Relaxed structures: Ti4RuPd

In Ti4RuPd, every Pd atom was replaced by Zn, Pt or Au. Each began in the structure of Ti4RuPd, and the atoms and the lattice relaxed within its symmetry.

Ti4RuPd (P4/mmm), relaxed in PBEsol (VASP):
{"group": "P4/mmm", "cell": {"a": 3.056, "c": 9.684}, "sites": [["Pd", "1d", 0.5, 0.5, 0.5], ["Ru", "1a", 0, 0, 0], ["Ti", "2g", 0, 0, 0.3325], ["Ti", "2h", 0.5, 0.5, 0.1557]]}

Ti4RuPd (P4/mmm), relaxed in optPBE-vdW (VASP):
{"group": "P4/mmm", "cell": {"a": 3.095, "c": 9.868}, "sites": [["Pd", "1d", 0.5, 0.5, 0.5], ["Ru", "1a", 0, 0, 0], ["Ti", "2g", 0, 0, 0.3319], ["Ti", "2h", 0.5, 0.5, 0.1552]]}

Ti4RuZn (P4/mmm), relaxed in PBEsol (VASP):
{"group": "P4/mmm", "cell": {"a": 3.019, "c": 10.029}, "sites": [["Ru", "1a", 0, 0, 0], ["Ti", "2g", 0, 0, 0.3298], ["Ti", "2h", 0.5, 0.5, 0.1519], ["Zn", "1d", 0.5, 0.5, 0.5]]}

Ti4RuZn (P4/mmm), relaxed in optPBE-vdW (VASP):
{"group": "P4/mmm", "cell": {"a": 3.058, "c": 10.209}, "sites": [["Ru", "1a", 0, 0, 0], ["Ti", "2g", 0, 0, 0.3285], ["Ti", "2h", 0.5, 0.5, 0.1516], ["Zn", "1d", 0.5, 0.5, 0.5]]}

Ti4RuPt (P4/mmm), relaxed in PBEsol (VASP):
{"group": "P4/mmm", "cell": {"a": 3.079, "c": 9.539}, "sites": [["Pt", "1d", 0.5, 0.5, 0.5], ["Ru", "1a", 0, 0, 0], ["Ti", "2g", 0, 0, 0.3342], ["Ti", "2h", 0.5, 0.5, 0.157]]}

Ti4RuPt (P4/mmm), relaxed in optPBE-vdW (VASP):
{"group": "P4/mmm", "cell": {"a": 3.119, "c": 9.705}, "sites": [["Pt", "1d", 0.5, 0.5, 0.5], ["Ru", "1a", 0, 0, 0], ["Ti", "2g", 0, 0, 0.3338], ["Ti", "2h", 0.5, 0.5, 0.1566]]}

Ti4RuAu (P4/mmm), relaxed in PBEsol (VASP):
{"group": "P4/mmm", "cell": {"a": 3.019, "c": 10.296}, "sites": [["Au", "1d", 0.5, 0.5, 0.5], ["Ru", "1a", 0, 0, 0], ["Ti", "2g", 0, 0, 0.321], ["Ti", "2h", 0.5, 0.5, 0.148]]}

Ti4RuAu (P4/mmm), relaxed in optPBE-vdW (VASP):
{"group": "P4/mmm", "cell": {"a": 3.059, "c": 10.49}, "sites": [["Au", "1d", 0.5, 0.5, 0.5], ["Ru", "1a", 0, 0, 0], ["Ti", "2g", 0, 0, 0.3197], ["Ti", "2h", 0.5, 0.5, 0.1475]]}
